Relaxed structures: Cd2OSe

In Cd2OSe, a fraction x of the Se atoms was replaced by Te. Every composition used one cell of 8 atoms with 2 of these sites, and the atoms and the lattice relaxed.

Cd2OSe (I-42d), relaxed in SCAN+rVV10 (VASP):
{"group": "I-42d", "cell": {"a": 5.582, "c": 10.992}, "sites": [["Cd", "8d", 0.1823, 0.75, 0.125], ["O", "4a", 0, 0, 0], ["Se", "4b", 0, 0, 0.5]]}

Cd2OSe (I-42d), relaxed in HSEsol (VASP):
{"group": "I-42d", "cell": {"a": 5.574, "c": 10.844}, "sites": [["Cd", "8d", 0.1837, 0.75, 0.125], ["O", "4a", 0, 0, 0], ["Se", "4b", 0, 0, 0.5]]}

Cd4O2TeSe (I-4), relaxed in PBEsol (VASP):
{"group": "I-4", "cell": {"a": 5.703, "c": 11.016}, "sites": [["Cd", "8g", 0.1723, 0.7402, 0.1201], ["O", "2a", 0, 0, 0], ["O", "2c", 0, 0.5, 0.25], ["Se", "2b", 0, 0, 0.5], ["Te", "2d", 0, 0.5, 0.75]]}

Cd4O2TeSe (I-4), relaxed in SCAN+rVV10 (VASP):
{"group": "I-4", "cell": {"a": 5.701, "c": 11.058}, "sites": [["Cd", "8g", 0.1707, 0.741, 0.12], ["O", "2a", 0, 0, 0], ["O", "2c", 0, 0.5, 0.25], ["Se", "2b", 0, 0, 0.5], ["Te", "2d", 0, 0.5, 0.75]]}

Cd4O2TeSe (I-4), relaxed in HSEsol (VASP):
{"group": "I-4", "cell": {"a": 5.685, "c": 10.939}, "sites": [["Cd", "8g", 0.172, 0.7406, 0.1202], ["O", "2a", 0, 0, 0], ["O", "2c", 0, 0.5, 0.25], ["Se", "2b", 0, 0, 0.5], ["Te", "2d", 0, 0.5, 0.75]]}

Cd2OTe (I-42d), relaxed in PBEsol (VASP):
{"group": "I-42d", "cell": {"a": 5.78, "c": 11.234}, "sites": [["Cd", "8d", 0.1593, 0.75, 0.125], ["O", "4a", 0, 0, 0], ["Te", "4b", 0, 0, 0.5]]}
